As3PNb4O16 (P1)

As3PNb4O16 was derived from AsNbO4 (Pna21) by replacing 25% of the As by P in an ordered pattern.

How was it computed?
PBEsol: plane-wave DFT (VASP), gave the structure
HSE06@PBE: hybrid DFT (GPAW), at the PBEsol geometry

Computing times, on virtual CPUs of a shared server
Method | k-points | One run
PBEsol (VASP) | 4×4×2 | not given
HSE06@PBE (GPAW) | 2×3×1 | 2.1 min on 6 CPUs
One run is the wall time to compute the 24-atom cell from scratch, at fixed geometry with those k-points, plus any analysis of its bands, orbitals and charges, which differs between methods.

The HSE06@PBE k-mesh misses a band edge, which was reached by a step of 0.11 eV along the PBEsol bands. The formation energy's elemental references include orthorhombic P.

Where are the atoms?
The crystal is triclinic (P1). Its primitive cell in POSCAR format:
As3PNb4O16
1.0
0.0231 -0.0038 -5.4209
-0.003 4.8936 0.0034
11.7877 -0.0073 -0.0499
O P As Nb
16 1 3 4
Direct
0.0813 0.2936 0.4427
0.1428 0.775 0.5413
0.138 0.1655 0.8363
0.1554 0.8338 0.1572
0.3389 0.3299 0.6536
0.3464 0.685 0.3328
0.3537 0.2782 0.0385
0.418 0.7989 0.9375
0.5818 0.1953 0.4347
0.6409 0.7153 0.5326
0.6378 0.3294 0.8362
0.6526 0.6743 0.152
0.8326 0.1605 0.6556
0.8795 0.831 0.3315
0.8502 0.2115 0.0374
0.9217 0.6922 0.9387
0.0869 0.6238 0.2582
0.4353 0.0796 0.7579
0.583 0.9296 0.2576
0.9333 0.4145 0.7592
0.107 0.9814 0.0047
0.3854 0.4701 0.5028
0.607 0.5208 0.0056
0.8903 0.0107 0.5071

What does the calculation predict?
Method | Band gap (eV) | Formation energy (eV/atom) | Volume per atom (Å³)
PBEsol | 2.38 | −2.146 | 13.03
HSE06@PBE | 3.91 | n/a | n/a

In PBEsol the gap is nearly direct; the conduction edge is mainly Nb d. The machine-learned potential SevenNet-0 disagrees on the volume per atom, giving 14.10 Å³.

What is known of its stability?
At 0 K, the machine-learned potential SevenNet-0 finds no imaginary vibration in a supercell of 48 atoms. Its PBEsol energy of mixing from AsNbO4 and PNbO4 in the Pna21 structure is −3 meV/atom.